Relaxed structures: CO2

The crystal structure of CO2 was changed from Pa-3 to P41212, Pbcn or P42/mnm. The composition was held, and the atoms and the lattice relaxed within each structure's symmetry.

CO2 (Pa-3), relaxed in r2SCAN+D4 (our DFT code):
{"group": "Pa-3", "cell": {"a": 5.502}, "sites": [["C", "4a", 0, 0, 0], ["O", "8c", 0.1217, 0.1217, 0.1217]]}

CO2 (P42/mnm), started as P41212, relaxed in HSE06+D3 (VASP):
{"group": "P4_2/mnm", "cell": {"a": 4.345, "c": 4.818}, "sites": [["C", "2b", 0, 0, 0.5], ["O", "4g", 0.1891, 0.1891, 0.5]]}

CO2 (P42/mnm), started as P41212, relaxed in r2SCAN+D3(BJ) (our DFT code):
{"group": "P4_2/mnm", "cell": {"a": 4.263, "c": 4.616}, "sites": [["C", "2b", 0, 0, 0.5], ["O", "4g", 0.1924, 0.1924, 0.5]]}
